Relaxed structures: BaSrZnAl

One point defect at a time was put into BaSrZnAl: Sr vacancy; Ba-on-Sr antisite; O interstitial. The perfect cell has 28 atoms. Its lattice was held, and the atoms relaxed.

A neutral Sr vacancy in BaSrZnAl (R3m), 28-atom cell, relaxed in r2SCAN:
{"group": "R3", "cell": {"a": 11.948, "c": 26.183}, "sites": [["Al", "3a", 0, 0, 0.618], ["Al", "9b", 0.0489, 0.2375, 0.2827], ["Al", "9b", 0.1457, 0.7136, 0.6144], ["Ba", "3a", 0, 0, 0.8587], ["Ba", "9b", 0.0467, 0.2351, 0.5269], ["Ba", "9b", 0.1417, 0.7151, 0.8599], ["Sr", "9b", 0.0476, 0.2405, 0.698], ["Sr", "9b", 0.1429, 0.7153, 0.0314], ["Zn", "3a", 0, 0, 0.2832], ["Zn", "9b", 0.0478, 0.2383, 0.9472], ["Zn", "9b", 0.1413, 0.7126, 0.2852]]}

A neutral Sr vacancy in BaSrZnAl (R3m), 28-atom cell, relaxed in PBEsol:
{"group": "R3", "cell": {"a": 11.8, "c": 25.339}, "sites": [["Al", "3a", 0, 0, 0.3814], ["Al", "9b", 0.0467, 0.8127, 0.0519], ["Al", "9b", 0.1446, 0.4287, 0.3842], ["Ba", "3a", 0, 0, 0.1426], ["Ba", "9b", 0.0481, 0.8095, 0.8086], ["Ba", "9b", 0.1458, 0.4325, 0.141], ["Sr", "9b", 0.0488, 0.8102, 0.6338], ["Sr", "9b", 0.14, 0.4259, 0.9668], ["Zn", "3a", 0, 0, 0.7173], ["Zn", "9b", 0.0456, 0.8075, 0.3808], ["Zn", "9b", 0.1421, 0.4276, 0.72]]}

A neutral Ba-on-Sr antisite in BaSrZnAl (R3m), 28-atom cell, relaxed in r2SCAN:
{"group": "R3", "cell": {"a": 11.948, "c": 26.183}, "sites": [["Al", "3a", 0, 0, 0.6147], ["Al", "9b", 0.0475, 0.2384, 0.283], ["Al", "9b", 0.1435, 0.7151, 0.6151], ["Ba", "3a", 0, 0, 0.0377], ["Ba", "3a", 0, 0, 0.8575], ["Ba", "9b", 0.0475, 0.2384, 0.5244], ["Ba", "9b", 0.1412, 0.7144, 0.8598], ["Sr", "9b", 0.0467, 0.2361, 0.6984], ["Sr", "9b", 0.1425, 0.7131, 0.0319], ["Zn", "3a", 0, 0, 0.284], ["Zn", "9b", 0.0477, 0.2387, 0.9497], ["Zn", "9b", 0.1428, 0.7139, 0.2833]]}

A neutral Ba-on-Sr antisite in BaSrZnAl (R3m), 28-atom cell, relaxed in PBEsol:
{"group": "R3", "cell": {"a": 11.8, "c": 25.339}, "sites": [["Al", "3a", 0, 0, 0.3853], ["Al", "9b", 0.0482, 0.8103, 0.0517], ["Al", "9b", 0.1425, 0.4283, 0.3837], ["Ba", "3a", 0, 0, 0.1444], ["Ba", "3a", 0, 0, 0.9613], ["Ba", "9b", 0.0477, 0.808, 0.8085], ["Ba", "9b", 0.1426, 0.4282, 0.1435], ["Sr", "9b", 0.0465, 0.8092, 0.6331], ["Sr", "9b", 0.1436, 0.4302, 0.9667], ["Zn", "3a", 0, 0, 0.7161], ["Zn", "9b", 0.0472, 0.8093, 0.3832], ["Zn", "9b", 0.1424, 0.428, 0.717]]}

A neutral O interstitial in BaSrZnAl (R3m), 28-atom cell, relaxed in r2SCAN:
{"group": "R3", "cell": {"a": 11.948, "c": 26.183}, "sites": [["Al", "3a", 0, 0, 0.332], ["Al", "9b", 0.0491, 0.2392, 0.9994], ["Al", "9b", 0.1424, 0.7144, 0.3343], ["Ba", "3a", 0, 0, 0.5781], ["Ba", "9b", 0.0494, 0.2393, 0.2426], ["Ba", "9b", 0.1484, 0.721, 0.5737], ["O", "3a", 0, 0, 0.4015], ["Sr", "3a", 0, 0, 0.7496], ["Sr", "9b", 0.0433, 0.2187, 0.4158], ["Sr", "9b", 0.1466, 0.718, 0.7493], ["Zn", "3a", 0, 0, 0.0019], ["Zn", "9b", 0.0464, 0.2386, 0.6683], ["Zn", "9b", 0.1357, 0.7157, 0.993]]}

A neutral O interstitial in BaSrZnAl (R3m), 28-atom cell, relaxed in PBEsol:
{"group": "R3", "cell": {"a": 11.8, "c": 25.339}, "sites": [["Al", "3a", 0, 0, 0.6675], ["Al", "9b", 0.0472, 0.8088, 0.3326], ["Al", "9b", 0.1437, 0.4278, 0.6673], ["Ba", "3a", 0, 0, 0.4239], ["Ba", "9b", 0.0543, 0.8157, 0.0943], ["Ba", "9b", 0.143, 0.427, 0.4253], ["O", "3a", 0, 0, 0.5944], ["Sr", "3a", 0, 0, 0.2493], ["Sr", "9b", 0.0512, 0.8132, 0.9159], ["Sr", "9b", 0.1573, 0.447, 0.2497], ["Zn", "3a", 0, 0, 0.9985], ["Zn", "9b", 0.0486, 0.8041, 0.674], ["Zn", "9b", 0.1413, 0.4281, 0.9988]]}
